Relaxed structures: GeCl3F3Si

Hydrostatic pressure was applied to GeCl3F3Si. The atoms and the lattice relaxed at each pressure.

GeCl3F3Si (C2/m), relaxed in HSE06+D3 (VASP):
{"group": "C2/m", "cell": {"a": 13.22, "b": 9.614, "c": 6.331, "beta": 93.9}, "sites": [["Cl", "4i", 0.1645, 0, 0.3486], ["Cl", "8j", 0.1213, 0.173, 0.787], ["F", "4i", 0.1182, 0.5, 0.96], ["F", "8j", 0.0792, 0.3573, 0.3151], ["Ge", "4i", 0.1431, 0.5, 0.2309], ["Si", "4i", 0.1801, 0, 0.6669]]}

GeCl3F3Si (C2/m), relaxed in r2SCAN+rVV10+SOC (our DFT code):
{"group": "C2/m", "cell": {"a": 12.885, "b": 9.407, "c": 5.969, "beta": 94.71}, "sites": [["Cl", "4i", 0.1604, 0, 0.338], ["Cl", "8j", 0.1204, 0.1779, 0.8037], ["F", "4i", 0.1062, 0.5, 0.9345], ["F", "8j", 0.0758, 0.3536, 0.3158], ["Ge", "4i", 0.1382, 0.5, 0.221], ["Si", "4i", 0.1799, 0, 0.6771]]}

GeCl3F3Si (C2/m), at 1 GPa, relaxed in HSE06+D3 (VASP):
{"group": "C2/m", "cell": {"a": 12.851, "b": 9.341, "c": 5.956, "beta": 93.66}, "sites": [["Cl", "4i", 0.1592, 0, 0.3336], ["Cl", "8j", 0.1192, 0.1782, 0.8002], ["F", "4i", 0.1125, 0.5, 0.9424], ["F", "8j", 0.0768, 0.3528, 0.3219], ["Ge", "4i", 0.141, 0.5, 0.2294], ["Si", "4i", 0.1778, 0, 0.6706]]}

GeCl3F3Si (C2/m), at 1 GPa, relaxed in rVV10 (our DFT code):
{"group": "C2/m", "cell": {"a": 12.723, "b": 9.237, "c": 5.796, "beta": 93.56}, "sites": [["Cl", "4i", 0.1551, 0, 0.3269], ["Cl", "8j", 0.1158, 0.1834, 0.8123], ["F", "4i", 0.1071, 0.5, 0.9241], ["F", "8j", 0.0769, 0.3471, 0.327], ["Ge", "4i", 0.1406, 0.5, 0.2245], ["Si", "4i", 0.1741, 0, 0.6777]]}

GeCl3F3Si (C2/m), at 1 GPa, relaxed in r2SCAN+D3(BJ) (our DFT code):
{"group": "C2/m", "cell": {"a": 12.677, "b": 9.257, "c": 5.8, "beta": 93.89}, "sites": [["Cl", "4i", 0.1585, 0, 0.3323], ["Cl", "8j", 0.1173, 0.1808, 0.8102], ["F", "4i", 0.1053, 0.5, 0.9276], ["F", "8j", 0.0765, 0.3511, 0.3219], ["Ge", "4i", 0.1391, 0.5, 0.221], ["Si", "4i", 0.1772, 0, 0.6799]]}

GeCl3F3Si (C2/m), at 1 GPa, relaxed in r2SCAN+rVV10+SOC (our DFT code):
{"group": "C2/m", "cell": {"a": 12.63, "b": 9.224, "c": 5.759, "beta": 93.87}, "sites": [["Cl", "4i", 0.1587, 0, 0.3307], ["Cl", "8j", 0.1169, 0.1817, 0.8114], ["F", "4i", 0.1039, 0.5, 0.9245], ["F", "8j", 0.0763, 0.3505, 0.3226], ["Ge", "4i", 0.1385, 0.5, 0.2197], ["Si", "4i", 0.1771, 0, 0.6809]]}

GeCl3F3Si (C2/m), at 2 GPa, relaxed in HSE06+D3 (VASP):
{"group": "C2/m", "cell": {"a": 12.653, "b": 9.197, "c": 5.781, "beta": 93.48}, "sites": [["Cl", "4i", 0.1576, 0, 0.3267], ["Cl", "8j", 0.1174, 0.1811, 0.8058], ["F", "4i", 0.1098, 0.5, 0.9318], ["F", "8j", 0.0766, 0.3502, 0.3244], ["Ge", "4i", 0.1406, 0.5, 0.2267], ["Si", "4i", 0.1762, 0, 0.6731]]}

GeCl3F3Si (C2/m), at 2 GPa, relaxed in rVV10 (our DFT code):
{"group": "C2/m", "cell": {"a": 12.552, "b": 9.126, "c": 5.677, "beta": 93.27}, "sites": [["Cl", "4i", 0.1548, 0, 0.3219], ["Cl", "8j", 0.1145, 0.1859, 0.8154], ["F", "4i", 0.1049, 0.5, 0.917], ["F", "8j", 0.077, 0.345, 0.3302], ["Ge", "4i", 0.1403, 0.5, 0.2229], ["Si", "4i", 0.173, 0, 0.6791]]}

GeCl3F3Si (C2/m), at 2 GPa, relaxed in r2SCAN+D3(BJ) (our DFT code):
{"group": "C2/m", "cell": {"a": 12.508, "b": 9.13, "c": 5.663, "beta": 93.54}, "sites": [["Cl", "4i", 0.1586, 0, 0.3261], ["Cl", "8j", 0.1153, 0.1836, 0.813], ["F", "4i", 0.1032, 0.5, 0.9196], ["F", "8j", 0.0769, 0.3489, 0.3255], ["Ge", "4i", 0.139, 0.5, 0.219], ["Si", "4i", 0.1758, 0, 0.6814]]}

GeCl3F3Si (C2/m), at 2 GPa, relaxed in r2SCAN+rVV10+SOC (our DFT code):
{"group": "C2/m", "cell": {"a": 12.47, "b": 9.106, "c": 5.631, "beta": 93.53}, "sites": [["Cl", "4i", 0.1591, 0, 0.3251], ["Cl", "8j", 0.1149, 0.1843, 0.814], ["F", "4i", 0.1018, 0.5, 0.9167], ["F", "8j", 0.0768, 0.3484, 0.326], ["Ge", "4i", 0.1385, 0.5, 0.2175], ["Si", "4i", 0.1758, 0, 0.6826]]}

GeCl3F3Si (C2/m), at 3 GPa, relaxed in HSE06+D3 (VASP):
{"group": "C2/m", "cell": {"a": 12.505, "b": 9.103, "c": 5.65, "beta": 93.4}, "sites": [["Cl", "4i", 0.1575, 0, 0.3222], ["Cl", "8j", 0.1153, 0.1831, 0.8094], ["F", "4i", 0.1068, 0.5, 0.9228], ["F", "8j", 0.0776, 0.3485, 0.3269], ["Ge", "4i", 0.1406, 0.5, 0.2233], ["Si", "4i", 0.1748, 0, 0.676]]}

GeCl3F3Si (C2/m), at 3 GPa, relaxed in rVV10 (our DFT code):
{"group": "C2/m", "cell": {"a": 12.415, "b": 9.045, "c": 5.588, "beta": 93.08}, "sites": [["Cl", "4i", 0.1548, 0, 0.3183], ["Cl", "8j", 0.1136, 0.1878, 0.8176], ["F", "4i", 0.1032, 0.5, 0.9112], ["F", "8j", 0.0774, 0.3435, 0.3326], ["Ge", "4i", 0.1401, 0.5, 0.2211], ["Si", "4i", 0.1722, 0, 0.6806]]}

GeCl3F3Si (C2/m), at 3 GPa, relaxed in r2SCAN+D3(BJ) (our DFT code):
{"group": "C2/m", "cell": {"a": 12.373, "b": 9.039, "c": 5.565, "beta": 93.33}, "sites": [["Cl", "4i", 0.1588, 0, 0.3222], ["Cl", "8j", 0.1139, 0.1856, 0.8153], ["F", "4i", 0.1012, 0.5, 0.9134], ["F", "8j", 0.0774, 0.3473, 0.3283], ["Ge", "4i", 0.1389, 0.5, 0.217], ["Si", "4i", 0.1749, 0, 0.6831]]}

GeCl3F3Si (C2/m), at 3 GPa, relaxed in r2SCAN+rVV10+SOC (our DFT code):
{"group": "C2/m", "cell": {"a": 12.346, "b": 9.022, "c": 5.533, "beta": 93.31}, "sites": [["Cl", "4i", 0.1604, 0, 0.3207], ["Cl", "8j", 0.1132, 0.1862, 0.8149], ["F", "4i", 0.0998, 0.5, 0.9095], ["F", "8j", 0.0776, 0.3469, 0.3281], ["Ge", "4i", 0.1386, 0.5, 0.2145], ["Si", "4i", 0.175, 0, 0.684]]}

GeCl3F3Si (C2/m), at 4 GPa, relaxed in HSE06+D3 (VASP):
{"group": "C2/m", "cell": {"a": 12.375, "b": 9.017, "c": 5.562, "beta": 93.15}, "sites": [["Cl", "4i", 0.1571, 0, 0.3192], ["Cl", "8j", 0.1142, 0.1851, 0.8126], ["F", "4i", 0.1051, 0.5, 0.9174], ["F", "8j", 0.0778, 0.3469, 0.3291], ["Ge", "4i", 0.1405, 0.5, 0.2218], ["Si", "4i", 0.1738, 0, 0.678]]}

GeCl3F3Si (C2/m), at 4 GPa, relaxed in rVV10 (our DFT code):
{"group": "C2/m", "cell": {"a": 12.295, "b": 8.979, "c": 5.516, "beta": 92.95}, "sites": [["Cl", "4i", 0.1548, 0, 0.3157], ["Cl", "8j", 0.1129, 0.1894, 0.8195], ["F", "4i", 0.1016, 0.5, 0.906], ["F", "8j", 0.0778, 0.3422, 0.3346], ["Ge", "4i", 0.1399, 0.5, 0.2194], ["Si", "4i", 0.1715, 0, 0.6819]]}

GeCl3F3Si (C2/m), at 4 GPa, relaxed in r2SCAN+D3(BJ) (our DFT code):
{"group": "C2/m", "cell": {"a": 12.266, "b": 8.971, "c": 5.479, "beta": 93.19}, "sites": [["Cl", "4i", 0.1605, 0, 0.3185], ["Cl", "8j", 0.1123, 0.1872, 0.8156], ["F", "4i", 0.0992, 0.5, 0.9063], ["F", "8j", 0.0783, 0.3461, 0.3298], ["Ge", "4i", 0.139, 0.5, 0.2136], ["Si", "4i", 0.1742, 0, 0.6845]]}

GeCl3F3Si (C2/m), at 4 GPa, relaxed in r2SCAN+rVV10+SOC (our DFT code):
{"group": "C2/m", "cell": {"a": 12.242, "b": 8.957, "c": 5.452, "beta": 93.19}, "sites": [["Cl", "4i", 0.1619, 0, 0.3173], ["Cl", "8j", 0.1117, 0.1877, 0.8154], ["F", "4i", 0.0978, 0.5, 0.9029], ["F", "8j", 0.0785, 0.3458, 0.3299], ["Ge", "4i", 0.1386, 0.5, 0.2113], ["Si", "4i", 0.1742, 0, 0.6856]]}
